Crystal record: Na2Al2P2S (C2/m)

This crystal was modelled from Cs2Al2P2S (C2/m) by replacing Cs by Na.

Structure relaxed by r2SCAN in the program VASP. Also run on that structure: the hybrid HSE06 (VASP).

Computing times, on virtual CPUs of a shared Intel Xeon server
Method | k-points | One run
r2SCAN (VASP) | 7×7×7 | 4 min on 1 CPU
LAK (VASP) | 7×7×7 | 6.1 min on 1 CPU
B1WC (VASP) | 4×4×4 | 2.8 min on 6 CPUs
HSE06 (VASP) | 4×4×4 | 2.9 min on 6 CPUs
One run is the wall time to compute the 7-atom cell from scratch, at fixed geometry with those k-points, plus any analysis of its bands, orbitals and charges, which differs between methods.

The cell's proportions changed by 28% as it relaxed. The formation energy's elemental references include orthorhombic P and the S8 molecule. For the thermal conductivity, force constants were fitted to randomly displaced supercells, with k-meshes of their own, for the phonons' Boltzmann equation with three-phonon, four-phonon and isotope scattering. The crystal is perfect, ordered and at its 0 K volume, and conduction and scattering by electrons are left out. With r2SCAN or PBEsol, half of about 90 measured crystals came within a fifth and nine in ten within a factor of 2, not counting the softest and most anharmonic, for which no value is given. Heat that tunnels between modes is added, by Wigner's formula. Where no program gave Born charges under r2SCAN, PBEsol's were used, which in eleven tests changed a value by up to 4%. Where vibrations are sensitive to thermal motion, as here, PBEsol has typically come out a sixth too low. A learned potential lacks long-range dipole forces, and is typically 10 to 25% from DFT.

data_Na2Al2P2S
_symmetry_space_group_name_H-M 'C2/m'
_symmetry_Int_Tables_number 12
_cell_length_a 13.058
_cell_length_b 3.83
_cell_length_c 6.975
_cell_angle_alpha 90
_cell_angle_beta 121.43
_cell_angle_gamma 90
loop_
_atom_site_label
_atom_site_fract_x
_atom_site_fract_y
_atom_site_fract_z
Al1 0.1909 0 0.0665
P1 0.1985 0 0.7326
S1 0 0 0
Na1 0.5863 0 0.3488

Property | Method and value
Band gap (eV) | r2SCAN gives 2.54, HSE06 gives 2.90
Formation energy (eV/atom) | r2SCAN gives −0.901
Volume per atom (Å³) | r2SCAN gives 21.26
Mean lattice thermal conductivity at 300 K (W/(m K)) | r2SCAN gives 2.23

In r2SCAN the gap is indirect; the valence edge is mainly P p. The machine-learned potential PET-OMat-S disagrees on the mean lattice thermal conductivity at 300 K, giving 1.45 W/(m K).

At 0 K, PBEsol in the program VASP finds no imaginary vibration at the zone centre.